Relaxed structures: TiSiO4

Films of TiSiO4 with (100) faces were cut to different thicknesses. Each has the bulk's composition, and bare surfaces. Indices refer to the conventional cell of the ordered crystal (Cmmm). The in-plane lattice was held at the bulk's, and all atoms relaxed.

The (100) surface of TiSiO4 (Cmmm), 6.2 Å film, relaxed in PBEsol (VASP):
12
Lattice="2.7855 0 0 0 6.2942 0 0 0 18.7414" pbc="T T F"
O 1.393 3.147 6.418
Ti 0 3.147 7.549
O 0 1.11 7.713
O 0 5.184 7.713
Si 1.393 0 8.067
O 1.393 3.147 9.022
O 1.393 0 9.719
Si 1.393 3.147 10.674
O 0 2.037 11.029
O 0 4.257 11.029
Ti 0 0 11.193
O 1.393 0 12.323

The (100) surface of TiSiO4 (Cmmm), 9.4 Å film, relaxed in PBEsol (VASP):
18
Lattice="2.7855 0 0 0 6.2942 0 0 0 21.8608" pbc="T T F"
O 1.393 3.147 6.573
O 0 1.1 7.647
O 0 5.195 7.647
Ti 0 3.147 7.715
Si 1.393 0 7.918
O 1.393 3.147 9.166
O 1.393 0 9.609
Ti 0 0 10.93
O 0 1.948 10.93
Si 1.393 3.147 10.93
O 0 4.346 10.93
O 1.393 0 12.252
O 1.393 3.147 12.695
Si 1.393 0 13.942
Ti 0 3.147 14.146
O 0 1.1 14.214
O 0 5.195 14.214
O 1.393 3.147 15.288

The (100) surface of TiSiO4 (Cmmm), 12.5 Å film, relaxed in PBEsol (VASP):
24
Lattice="2.7855 0 0 0 6.2942 0 0 0 24.9802" pbc="T T F"
O 1.393 3.147 6.464
Ti 0 3.147 7.603
O 0 1.103 7.665
O 0 5.192 7.665
Si 1.393 0 7.97
O 1.393 3.147 9.056
O 1.393 0 9.648
Si 1.393 3.147 10.768
O 0 1.985 10.895
O 0 4.309 10.895
Ti 0 0 11.025
O 1.393 0 12.278
O 1.393 3.147 12.703
Ti 0 3.147 13.956
O 0 1.162 14.085
O 0 5.132 14.085
Si 1.393 0 14.212
O 1.393 3.147 15.332
O 1.393 0 15.924
Si 1.393 3.147 17.01
O 0 2.045 17.315
O 0 4.25 17.315
Ti 0 0 17.377
O 1.393 0 18.516
